Relaxed structures: Sn

Superlattices of Sn and In were built with (001) interfaces. Each has n planes of Sn and then n of In, and n was varied. Each stands free: its atoms and lattice relaxed, so the two kinds of layer share one in-plane lattice. The two pure crystals are given unstrained, in the same structure.

Sn (I4/mmm), relaxed in PBEsol (VASP):
{"group": "I4/mmm", "cell": {"a": 3.909, "c": 3.434}, "sites": [["Sn", "2a", 0, 0, 0]]}

Sn (I4/mmm), relaxed in r2SCAN-L (VASP):
{"group": "I4/mmm", "cell": {"a": 3.995, "c": 3.471}, "sites": [["Sn", "2a", 0, 0, 0]]}

Sn (I4/mmm), relaxed in WC (SIESTA):
{"group": "I4/mmm", "cell": {"a": 3.967, "c": 3.444}, "sites": [["Sn", "2a", 0, 0, 0]]}

InSn (P4/mmm), 1 + 1 superlattice, relaxed in PBEsol (VASP):
{"group": "P4/mmm", "cell": {"a": 3.651, "c": 3.882}, "sites": [["In", "1a", 0, 0, 0], ["Sn", "1d", 0.5, 0.5, 0.5]]}

InSn (P4/mmm), 1 + 1 superlattice, relaxed in r2SCAN-L (VASP):
{"group": "P4/mmm", "cell": {"a": 3.677, "c": 4.045}, "sites": [["In", "1a", 0, 0, 0], ["Sn", "1d", 0.5, 0.5, 0.5]]}

InSn (P4/mmm), 1 + 1 superlattice, relaxed in WC (SIESTA):
{"group": "P4/mmm", "cell": {"a": 3.654, "c": 3.956}, "sites": [["In", "1a", 0, 0, 0], ["Sn", "1d", 0.5, 0.5, 0.5]]}

InSn (P4/nmm), 2 + 2 superlattice, relaxed in PBEsol (VASP):
{"group": "P4/nmm", "origin": 2, "cell": {"a": 3.653, "c": 7.793}, "sites": [["In", "2c", 0.25, 0.25, 0.3741], ["Sn", "2c", 0.25, 0.25, 0.8792]]}

InSn (P4/nmm), 2 + 2 superlattice, relaxed in r2SCAN-L (VASP):
{"group": "P4/nmm", "origin": 2, "cell": {"a": 3.718, "c": 7.957}, "sites": [["In", "2c", 0.25, 0.25, 0.3703], ["Sn", "2c", 0.25, 0.25, 0.8826]]}

InSn (P4/mmm), 3 + 3 superlattice, unstable to distortion according to a learned potential, relaxed in PBEsol (VASP):
{"group": "P4/mmm", "cell": {"a": 3.916, "c": 10.202}, "sites": [["In", "1d", 0.5, 0.5, 0.5], ["In", "2g", 0, 0, 0.3325], ["Sn", "1a", 0, 0, 0], ["Sn", "2h", 0.5, 0.5, 0.163]]}

InSn (P4/mmm), 3 + 3 superlattice, unstable to distortion according to a learned potential, relaxed in r2SCAN (VASP):
{"group": "P4/mmm", "cell": {"a": 3.986, "c": 10.216}, "sites": [["In", "1d", 0.5, 0.5, 0.5], ["In", "2g", 0, 0, 0.3314], ["Sn", "1a", 0, 0, 0], ["Sn", "2h", 0.5, 0.5, 0.1608]]}

InSn (P4/mmm), 3 + 3 superlattice, unstable to distortion according to a learned potential, relaxed in r2SCAN-L (VASP):
{"group": "P4/mmm", "cell": {"a": 3.991, "c": 10.342}, "sites": [["In", "1d", 0.5, 0.5, 0.5], ["In", "2g", 0, 0, 0.3299], ["Sn", "1a", 0, 0, 0], ["Sn", "2h", 0.5, 0.5, 0.1596]]}

InSn (P4/nmm), 4 + 4 superlattice, unstable to distortion according to a learned potential, relaxed in PBEsol (VASP):
{"group": "P4/nmm", "origin": 2, "cell": {"a": 3.849, "c": 14.051}, "sites": [["In", "2c", 0.25, 0.25, 0.3109], ["In", "2c", 0.25, 0.25, 0.5631], ["Sn", "2c", 0.25, 0.25, 0.0627], ["Sn", "2c", 0.25, 0.25, 0.8146]]}

In (I4/mmm), relaxed in r2SCAN-L (VASP):
{"group": "I4/mmm", "cell": {"a": 3.896, "c": 3.634}, "sites": [["In", "2a", 0, 0, 0]]}

In (I4/mmm), relaxed in WC (SIESTA):
{"group": "I4/mmm", "cell": {"a": 3.84, "c": 3.54}, "sites": [["In", "2a", 0, 0, 0]]}
